Crystal record: NaGdGa6 (P4/mmm)

This crystal was modelled from NaEuGa6 (P4/mmm; itself made from SrPb3 by substitution) by replacing Eu by Gd.

Method
VASP relaxed the cell in PBE, with PBE PAW potentials (Na_pv, Ga_d, Gd), a 500 eV cutoff, Gaussian smearing of 0.1 eV. A copy was also relaxed with the machine-learned potential MACE-MPA-0 and r2SCAN+D3(BJ) (VASP).

Computing times, on virtual CPUs of a shared server
Method | k-points | One run
PBE (VASP) | 8×8×4 | 3.2 min on 12 CPUs
r2SCAN+D3(BJ) (VASP) | 8×8×4 | 11 min on 16 CPUs
MACE-MPA-0 | n/a | under 1 s on 1 CPU
One run is the wall time to compute the 8-atom cell from scratch, at fixed geometry with those k-points, plus any analysis of its bands, orbitals and charges, which differs between methods.

PBE: Without U the 4f levels lie too near the Fermi level. r2SCAN+D3(BJ): Without U the 4f levels lie too near the Fermi level. The spins were started parallel, and another order may lie lower.

Properties
Property | Method and value
Formation energy (eV/atom) | PBE gives −0.244, MACE-MPA-0 gives −0.263
Spin moment per atom (μB) | PBE gives 0.88, r2SCAN+D3(BJ) gives 0.89
Volume per atom (Å³) | PBE gives 19.82, MACE-MPA-0 gives 19.62, r2SCAN+D3(BJ) gives 18.51
Bulk modulus (GPa) | MACE-MPA-0 gives 46

It has no band gap in PBE.

Stability
At 0 K, MACE-MPA-0 finds it unstable, with imaginary vibration in a supercell of 32 atoms (down to 50i cm⁻¹).

Structure
The crystal is tetragonal (P4/mmm). Its primitive cell in JSON:
{"lattice_angstrom": [[4.2959, 0.0, 0.0], [0.0, 4.2959, 0.0], [0.0, 0.0, 8.5897]], "species": ["Na", "Ga", "Ga", "Ga", "Ga", "Ga", "Ga", "Gd"], "fractional": [[0.0, 0.0, 0.0], [0.5, 0.5, 0.0], [0.0, 0.5, 0.2444], [0.5, 0.0, 0.2444], [0.5, 0.5, 0.5], [0.0, 0.5, 0.7556], [0.5, 0.0, 0.7556], [0.0, 0.0, 0.5]]}